Relaxed structures: WMo3S7Te

In WMo3S7Te, one Mo atom in 12 (site 2 of 3) was replaced by Nb or Bi. All runs used one cell of 48 atoms, in which the atoms and the lattice relaxed.

WMo3S7Te (Pm), relaxed in r2SCAN+D3(BJ):
{"group": "Pm", "cell": {"a": 5.545, "b": 3.215, "c": 12.729, "beta": 90.12}, "sites": [["Mo", "1a", 0.6663, 0, 0.2568], ["Mo", "1b", 0.1658, 0.5, 0.2563], ["Mo", "1b", 0.828, 0.5, 0.7383], ["S", "1a", 0.3327, 0, 0.3777], ["S", "1a", 0.3332, 0, 0.1357], ["S", "1a", 0.6672, 0, 0.8593], ["S", "1a", 0.6683, 0, 0.6151], ["S", "1b", 0.1667, 0.5, 0.6198], ["S", "1b", 0.8308, 0.5, 0.1353], ["S", "1b", 0.8335, 0.5, 0.3778], ["Te", "1b", 0.1667, 0.5, 0.8904], ["W", "1a", 0.3409, 0, 0.7372]]}

WMo3S7Te (Pm), relaxed in rVV10:
{"group": "Pm", "cell": {"a": 5.626, "b": 3.264, "c": 12.809, "beta": 90.06}, "sites": [["Mo", "1a", 0.6667, 0, 0.257], ["Mo", "1b", 0.1661, 0.5, 0.2565], ["Mo", "1b", 0.8277, 0.5, 0.7381], ["S", "1a", 0.3326, 0, 0.3789], ["S", "1a", 0.3338, 0, 0.1349], ["S", "1a", 0.6666, 0, 0.86], ["S", "1a", 0.6685, 0, 0.6138], ["S", "1b", 0.1666, 0.5, 0.6186], ["S", "1b", 0.8312, 0.5, 0.1345], ["S", "1b", 0.8335, 0.5, 0.379], ["Te", "1b", 0.1661, 0.5, 0.8921], ["W", "1a", 0.3407, 0, 0.7368]]}

Nb substituting for Mo (site 2 of 3) in WMo3S7Te (Pm), 1 in 12, relaxed in r2SCAN+D3(BJ):
48
Lattice="5.5717 6.4587 0.0018 5.5717 -6.4587 0.0018 5.5665 0 -12.6233" pbc="T T T"
S 9.282 -3.229 -10.899
S 6.51 -1.615 -10.904
S 12.081 -1.615 -10.902
S 9.282 -0.001 -10.897
S 14.854 -0.001 -10.897
S 6.51 1.615 -10.904
S 12.08 1.615 -10.903
S 9.282 3.231 -10.897
Mo 10.217 -4.844 -9.368
Mo 7.428 -3.229 -9.361
Mo 10.217 -1.615 -9.366
Mo 7.428 0 -9.361
Mo 13 0 -9.359
Mo 10.216 1.615 -9.367
Mo 7.428 3.23 -9.361
Mo 10.217 4.844 -9.366
S 9.29 -3.23 -7.829
S 6.5 -1.614 -7.828
S 12.072 -1.615 -7.826
S 3.718 0.001 -7.831
S 9.29 -0.001 -7.828
S 6.498 1.615 -7.829
S 12.07 1.615 -7.827
S 9.29 3.23 -7.828
S 7.404 -3.237 -4.878
S 7.443 -0.032 -4.893
S 12.976 0.007 -4.876
S 7.443 3.261 -4.893
S 4.644 -1.601 -4.81
S 10.215 -1.628 -4.809
S 4.594 1.615 -4.829
S 10.208 1.615 -4.804
Mo 6.52 -4.844 -3.321
W 9.223 -3.227 -3.335
Mo 6.536 -1.624 -3.329
W 3.651 -0.002 -3.337
W 9.26 -0.018 -3.336
Nb 6.524 1.615 -3.34
W 9.26 3.248 -3.336
Mo 6.536 4.854 -3.329
S 7.417 -3.23 -1.786
S 1.845 0 -1.788
S 7.444 -0.028 -1.778
S 7.444 3.257 -1.778
Te 4.655 -1.604 -1.395
Te 10.227 -1.625 -1.393
Te 4.603 1.615 -1.369
Te 10.208 1.615 -1.391

Nb substituting for Mo (site 2 of 3) in WMo3S7Te (Pm), 1 in 12, relaxed in rVV10:
48
Lattice="5.6533 6.5567 -0.0006 5.6533 -6.5567 -0.0006 5.6536 0 -12.7292" pbc="T T T"
S 9.419 -3.278 -11.004
S 6.608 -1.639 -11.008
S 12.261 -1.639 -11.009
S 9.42 -0.001 -11.002
S 15.072 -0.001 -11.004
S 6.608 1.639 -11.009
S 12.26 1.639 -11.009
S 9.42 3.28 -11.002
Mo 10.369 -4.918 -9.451
Mo 7.54 -3.278 -9.443
Mo 10.369 -1.64 -9.449
Mo 7.54 0 -9.443
Mo 13.193 0 -9.443
Mo 10.369 1.639 -9.45
Mo 7.54 3.279 -9.443
Mo 10.369 4.918 -9.449
S 9.43 -3.279 -7.889
S 6.599 -1.639 -7.887
S 12.252 -1.64 -7.888
S 3.776 0.001 -7.889
S 9.43 -0.001 -7.889
S 6.597 1.639 -7.888
S 12.25 1.639 -7.888
S 9.43 3.279 -7.889
S 7.514 -3.286 -4.932
S 10.367 -1.652 -4.863
S 4.714 -1.626 -4.862
S 7.551 -0.031 -4.946
S 13.167 0.007 -4.933
S 4.665 1.639 -4.88
S 10.36 1.639 -4.857
S 7.551 3.309 -4.946
Mo 6.619 -4.918 -3.351
W 9.361 -3.277 -3.368
Mo 6.635 -1.649 -3.358
W 3.708 -0.002 -3.367
W 9.397 -0.018 -3.368
Nb 6.622 1.639 -3.37
W 9.397 3.297 -3.368
Mo 6.635 4.927 -3.358
S 7.53 -3.278 -1.794
S 1.876 0 -1.793
S 7.556 -0.027 -1.786
S 7.556 3.305 -1.786
Te 4.726 -1.629 -1.386
Te 10.38 -1.649 -1.386
Te 4.676 1.639 -1.361
Te 10.362 1.639 -1.385

Bi substituting for Mo (site 2 of 3) in WMo3S7Te (Pm), 1 in 12, spin-polarized, relaxed in r2SCAN+D3(BJ):
48
Lattice="5.64 6.5405 0.003 5.64 -6.5405 0.003 5.6319 0 -12.6494" pbc="T T T"
S 9.395 -3.27 -10.922
S 6.588 -1.631 -10.925
S 12.228 -1.639 -10.922
S 9.389 -0.003 -10.917
S 15.035 -0.001 -10.919
S 6.585 1.635 -10.921
S 12.224 1.635 -10.93
S 9.389 3.273 -10.917
Mo 10.337 -4.905 -9.397
Mo 7.515 -3.271 -9.4
Mo 10.339 -1.636 -9.401
Mo 7.516 0 -9.39
Mo 13.155 0 -9.397
Mo 10.338 1.635 -9.404
Mo 7.516 3.27 -9.39
Mo 10.339 4.906 -9.401
S 9.395 -3.268 -7.873
S 6.575 -1.64 -7.873
S 12.215 -1.631 -7.87
S 3.755 -0.002 -7.876
S 9.406 0 -7.872
S 6.574 1.635 -7.864
S 12.213 1.635 -7.875
S 9.406 3.27 -7.872
S 7.431 -3.337 -4.887
S 7.688 -0.253 -4.926
S 13.071 0.067 -4.885
S 4.402 1.635 -4.878
S 7.688 3.523 -4.926
S 10.399 -1.749 -4.787
S 4.759 -1.522 -4.789
S 10.28 1.635 -4.749
Bi 6.581 1.635 -3.44
Mo 6.563 -4.905 -3.286
W 9.228 -3.271 -3.311
Mo 6.654 -1.743 -3.308
W 9.469 -0.147 -3.321
W 3.588 0 -3.314
W 9.469 3.417 -3.321
Mo 6.654 5.013 -3.308
S 7.66 -0.195 -1.777
S 7.66 3.465 -1.777
S 7.455 -3.315 -1.721
S 1.815 0.044 -1.723
Te 4.773 -1.545 -1.375
Te 10.266 1.635 -1.404
Te 4.773 4.815 -1.375
Te 4.49 1.635 -1.331

Bi substituting for Mo (site 2 of 3) in WMo3S7Te (Pm), 1 in 12, spin-polarized, relaxed in rVV10:
48
Lattice="5.7242 6.642 0.0004 5.7242 -6.642 0.0004 5.7219 0 -12.735" pbc="T T T"
S 9.538 -3.32 -11.009
S 6.689 -1.656 -11.01
S 12.413 -1.665 -11.01
S 9.531 -0.003 -11.003
S 15.262 -0.001 -11.009
S 6.685 1.66 -11.006
S 12.409 1.66 -11.019
S 9.531 3.324 -11.003
Mo 10.495 -4.981 -9.462
Mo 7.63 -3.322 -9.465
Mo 10.496 -1.661 -9.466
Mo 7.631 0 -9.453
Mo 13.355 0.001 -9.464
Mo 10.496 1.66 -9.47
Mo 7.631 3.321 -9.453
Mo 10.496 4.982 -9.466
S 9.539 -3.318 -7.917
S 6.677 -1.666 -7.915
S 12.401 -1.655 -7.915
S 3.815 -0.003 -7.917
S 9.55 0 -7.915
S 6.676 1.66 -7.904
S 12.399 1.66 -7.919
S 9.55 3.321 -7.915
S 7.813 -0.271 -4.986
S 7.813 3.592 -4.986
S 7.54 -3.391 -4.936
S 13.264 0.07 -4.936
S 4.453 1.66 -4.942
S 10.561 -1.778 -4.834
S 4.837 -1.543 -4.834
S 10.433 1.66 -4.798
Bi 6.676 1.66 -3.483
W 9.611 -0.149 -3.351
W 9.611 3.47 -3.351
Mo 6.659 -4.981 -3.311
W 9.368 -3.327 -3.34
Mo 6.762 -1.769 -3.334
W 3.644 0.006 -3.34
Mo 6.762 5.09 -3.334
S 7.78 -0.202 -1.779
S 7.78 3.523 -1.779
S 7.57 -3.368 -1.726
S 1.845 0.047 -1.726
Te 4.851 -1.57 -1.365
Te 10.421 1.66 -1.393
Te 4.851 4.891 -1.365
Te 4.563 1.66 -1.31
